HfV3N4 (I4/mmm)

This crystal was modelled from HfTi3N4 (I4/mmm; itself made from TiN by substitution) by replacing Ti by V.

Method
Our DFT code relaxed the cell in r2SCAN, with our DFT code's soft PAW datasets, plane waves to 500 eV, Gaussian smearing of 0.1 eV. That geometry also served for RPA@r2SCAN (VASP). A copy was also relaxed with the hybrid HSE06 (our DFT code) and the machine-learned potential MACE-MPA-0.

Computing times, on virtual CPUs of a shared AMD EPYC server
Method | k-points | One run
r2SCAN (our DFT code) | 12×12×12 | 58 s on 1 CPU
r2SCAN (VASP) | 12×12×12 | not given
r2SCAN+D3(BJ) (our DFT code) | 12×12×12 | 40 s on 1 CPU
HSE06 (our DFT code) | 10×10×10 | 45 s on 8 CPUs
RPA@r2SCAN (VASP) | n/a | not given
MACE-MPA-0 | n/a | under 1 s on 1 CPU
One run is the wall time to compute the 8-atom cell from scratch, at fixed geometry with those k-points, plus any analysis of its bands, orbitals and charges, which differs between methods. The RPA's time for a cell covers about twenty starts of its program, on the primitive cell and several k-meshes, which count as one run.

A machine-learned potential finds that this structure, once disturbed, distorts and gains at least 12 meV per atom. The RPA's numerical error is about 5 meV per atom in a crystal with a clear gap and 15 in one without, or at times three times that, so it doesn't resolve smaller differences. HSE06 tends to make a metal's bands too wide and its moments too large, so a GGA is often nearer to measurement. The density of states is a broadened average over interpolated bands, and can be 20% or more from the value at the Fermi level itself.

Structure
The crystal is tetragonal (I4/mmm). Its primitive cell in extended XYZ format, in Å:
8
Lattice="-2.1242 2.1242 4.2072 2.1242 -2.1242 4.2072 2.1242 2.1242 -4.2072" pbc="T T T"
N 0 2.124 0
N 2.124 0 0
N 0 0 6.253
N 0 0 2.161
V 0 2.124 2.104
V 2.124 0 2.104
V 0 0 4.207
Hf 0 0 0

Properties
Property | Method and value
Formation energy (eV/atom) | r2SCAN gives −1.274, HSE06 gives −1.129, RPA@r2SCAN gives −1.198, MACE-MPA-0 gives −1.171
Volume per atom (Å³) | r2SCAN gives 9.49, HSE06 gives 9.35, MACE-MPA-0 gives 9.55
Density of states at E_F (states/eV per atom) | r2SCAN gives 0.83, HSE06 gives 0.58

It has no band gap in r2SCAN, and the states at the Fermi level are mainly V d. It has none in HSE06 either. The tight-binding model GFN1-xTB disagrees on the volume per atom, giving 8.53 Å³.

Stability
At 0 K, PBEsol in our DFT code finds it unstable, with imaginary vibration at the zone centre (down to 121i cm⁻¹).